Relaxed structures: SnSiO4

In SnSiO4, a fraction x of the Sn atoms was replaced by Ge. Every composition used one cell of 12 atoms with 2 of these sites, and the atoms and the lattice relaxed.

SnGeSi2O8 (P1), relaxed in PBE (VASP):
12
Lattice="5.1464 0.0144 -0.0097 0.0132 5.1574 -0.0084 -0.0133 -0.0132 7.4148" pbc="T T T"
O 2.487 3.088 0.296
Si 2.235 1.601 0.895
O 0.656 1.52 1.312
O 3.132 1.362 2.245
Ge 4.809 1.013 2.652
O 5.004 4.431 2.908
O 0.074 1.697 4.232
Sn 0.307 3.614 4.656
O 2.188 3.896 5.138
O 4.523 4.074 6.307
Si 2.912 4.163 6.586
O 2.55 0.494 7.153
